Relaxed structures: PtGe

Films of PtGe with (010) faces were cut to different thicknesses. Each has the bulk's composition, and bare surfaces. The in-plane lattice was held at the bulk's, and all atoms relaxed.

The (010) surface of PtGe (Pnma), 3.7 Å film, relaxed in PBEsol (GPAW):
8
Lattice="6.095 0 0 0 5.7496 0 0 0 14.8465" pbc="T T F"
Ge 0 1.437 5.997
Ge 3.047 4.312 5.997
Pt 1.524 0 7.424
Pt 4.571 0 7.423
Pt 1.524 2.875 7.424
Pt 4.571 2.875 7.423
Ge 3.048 1.437 8.85
Ge 0 4.312 8.85

The (010) surface of PtGe (Pnma), 5.5 Å film, relaxed in PBEsol (GPAW):
12
Lattice="6.095 0 0 0 5.7496 0 0 0 16.693" pbc="T T F"
Ge 5.665 1.804 6.491
Ge 3.477 4.679 6.491
Pt 1.825 2.826 6.694
Pt 1.222 5.701 6.694
Pt 4.858 0.051 8.347
Ge 2.583 1.121 8.347
Pt 4.284 2.926 8.347
Ge 0.464 3.995 8.347
Pt 1.825 2.826 9.999
Pt 1.222 5.701 9.999
Ge 5.665 1.804 10.202
Ge 3.477 4.679 10.202

The (010) surface of PtGe (Pnma), 7.4 Å film, relaxed in PBEsol (GPAW):
16
Lattice="6.095 0 0 0 5.7496 0 0 0 18.5395" pbc="T T F"
Ge 5.676 1.843 6.415
Ge 3.467 4.718 6.415
Pt 1.822 2.829 6.742
Pt 1.225 5.703 6.742
Pt 4.876 0.057 8.242
Pt 4.266 2.932 8.242
Ge 2.541 1.119 8.425
Ge 0.506 3.994 8.425
Ge 5.589 1.756 10.114
Ge 3.554 4.631 10.114
Pt 1.829 2.817 10.297
Pt 1.219 5.692 10.297
Pt 4.87 0.046 11.798
Pt 4.273 2.921 11.798
Ge 2.628 1.032 12.124
Ge 0.419 3.907 12.124
